Crystal record: Ca2O5I (C2)

Ca2O5I was modelled from Sr2O5I (C2) by replacing Sr by Ca. Relaxed with PBEsol (GPAW) in place of PBEsol (our DFT code), this cell has proportions that differ by 2%, so its geometry is uncertain.

The geometry is from r2SCAN (our DFT code, 500 eV cutoff) under symmetry constraints. Single-point runs followed with RPA@r2SCAN (VASP). Values from the hybrid HSE06 (our DFT code) and the machine-learned potential SevenNet-0 follow a separate relaxation.

Computing times, on virtual CPUs of a shared Intel Xeon server
Method | k-points | One run
r2SCAN (our DFT code) | 10×10×7 | 2.7 min on 2 CPUs
r2SCAN+D3(BJ)-ATM (our DFT code) | 10×10×7 | 4.1 min on 1 CPU
HSE06 (our DFT code) | 8×8×6 | 3.5 min on 6 CPUs
RPA@r2SCAN (VASP) | n/a | not given
SevenNet-0 | n/a | under 1 s on 1 CPU
One run is the wall time to compute the 8-atom cell from scratch, at fixed geometry with those k-points, plus any analysis of its bands, orbitals and charges, which differs between methods. The RPA's time for a cell covers about twenty starts of its program, on the primitive cell and several k-meshes, which count as one run.

The formation energy's elemental references include the I2 molecule. The RPA's numerical error is about 5 meV per atom in a crystal with a clear gap and 15 in one without, or at times three times that, so it doesn't resolve smaller differences. HSE06 tends to make a metal's bands too wide and its moments too large, so a GGA is often nearer to measurement. The density of states is a broadened average over interpolated bands, and can be 20% or more from the value at the Fermi level itself.

The crystal is monoclinic (C2). Its primitive cell in extended XYZ format, in Å:
8
Lattice="5.249 -2.2785 -0.0413 5.249 2.2785 -0.0413 -3.7248 0 5.3759" pbc="T T T"
O 5.249 -0.362 -0.041
O -0.783 -0.04 1.761
O 7.556 -0.04 3.533
O 1.827 -0.01 0.719
O 4.946 -0.01 4.574
Ca -0.641 -0.014 4.015
Ca 7.414 -0.014 1.278
I 5.249 -2.204 -0.041

At 0 K, r2SCAN finds no imaginary vibration at the zone centre.

Formation energy (eV/atom): r2SCAN gives −1.843, HSE06 gives −1.643, RPA@r2SCAN gives −1.810, SevenNet-0 gives −1.815
Volume per atom (Å³): r2SCAN gives 15.99, HSE06 gives 16.03, SevenNet-0 gives 16.48
Bulk modulus (GPa): SevenNet-0 gives 64
Density of states at E_F (states/eV per atom): r2SCAN gives 0.36, HSE06 gives 0.30
Highest phonon at Γ (cm⁻¹): r2SCAN gives 671, SevenNet-0 gives 630

It has no band gap in r2SCAN, and the states at the Fermi level are mainly O p. It has none in HSE06 either.